Relaxed structures: Re2Cr

Films of Re2Cr with (0001) faces were cut to different thicknesses. Each has the bulk's composition, and bare surfaces. Indices refer to the conventional cell of the ordered crystal (P-3m1). On the cubic axes of the simpler crystal in which Cr and Re aren't told apart, (0001) is of the type {111}. The in-plane lattice was held at the bulk's, and all atoms relaxed.

The (0001) surface of Re2Cr (P-3m1), 6.6 Å film, relaxed in PBE (VASP) (doubtful):
3
Lattice="2.728 0 0 -1.364 2.3625 0 0 0 17.2777" pbc="T T F"
Re 1.364 0.788 6.598
Cr 0 0 8.639
Re 0 1.575 10.68

The (0001) surface of Re2Cr (P-3m1), 13.1 Å film, relaxed in PBE (VASP) (doubtful):
6
Lattice="2.728 0 0 -1.364 2.3625 0 0 0 23.8468" pbc="T T F"
Re 1.364 0.788 6.592
Cr 0 0 8.632
Re 0 1.575 10.755
Re 1.364 0.788 13.092
Cr 0 0 15.215
Re 0 1.575 17.255

The (0001) surface of Re2Cr (P-3m1), 19.7 Å film, relaxed in PBE (VASP) (doubtful):
9
Lattice="2.728 0 0 -1.364 2.3625 0 0 0 30.4159" pbc="T T F"
Re 1.364 0.788 6.62
Cr 0 0 8.644
Re 0 1.575 10.782
Re 1.364 0.788 13.077
Cr 0 0 15.208
Re 0 1.575 17.338
Re 1.364 0.788 19.634
Cr 0 0 21.772
Re 0 1.575 23.796
